Trigonal PbTiCl3I3 from first principles

The starting structure is that of BiI3 (P-31m), with Bi replaced by equal parts of Pb and Ti and half of the I replaced by Cl in one ordered arrangement.

GPAW relaxed the cell in PBE+D3(BJ), with GPAW's PBE PAW data sets, plane waves to 550 eV, Gaussian smearing of 0.02 eV, D3(BJ) dispersion. That geometry also served for GLLB-SC (GPAW). A copy was also relaxed with the machine-learned potential PET-OMat-S+D3(BJ).

Computing times, on virtual CPUs of a shared server
Method | k-points | One run
PBE+D3(BJ) (GPAW) | 5×5×5 | 2.3 min on 2 CPUs
GLLB-SC (GPAW) | 5×5×5 | 2.1 min on 2 CPUs
PET-OMat-S+D3(BJ) | n/a | under 1 s on 1 CPU
One run is the wall time to compute the 8-atom cell from scratch, at fixed geometry with those k-points, plus any analysis of its bands, orbitals and charges, which differs between methods.

Spin-orbit coupling is left out of the properties listed below, though the crystal holds I and Pb. The formation energy's elemental references include the I2 molecule. In PBE+D3(BJ), the valence edge lies off the points of symmetry and was only roughly located, which at times puts the hole mass 10% or more off.

The crystal is trigonal (P3). Its primitive cell in extended XYZ format, in Å:
8
Lattice="7.1637 0 0 -3.5819 6.204 0 0 0 6.1101" pbc="T T T"
Cl 2.457 3.646 4.691
Cl 2.778 0.305 4.691
Cl 5.511 2.253 4.691
Ti 3.582 2.068 5.926
I 1.348 2.049 1.57
I 4.682 4.012 1.57
I 4.715 0.143 1.57
Pb 0 0 5.84

Property | Method and value
Band gap (eV) | PBE+D3(BJ) gives 1.18, GLLB-SC gives 2.11
Formation energy (eV/atom) | PBE+D3(BJ) gives −1.259, PET-OMat-S+D3(BJ) gives −1.334
Volume per atom (Å³) | PBE+D3(BJ) gives 33.94, PET-OMat-S+D3(BJ) gives 34.46
Bulk modulus (GPa) | PET-OMat-S+D3(BJ) gives 8
Harmonic-mean hole mass (m_e) | PBE+D3(BJ) gives 1.56

In PBE+D3(BJ) the gap is nearly direct; the valence edge is mainly I p; the conduction edge is mainly Ti d.

At 0 K, PET-OMat-S+D3(BJ) finds no imaginary vibration in a supercell of 64 atoms.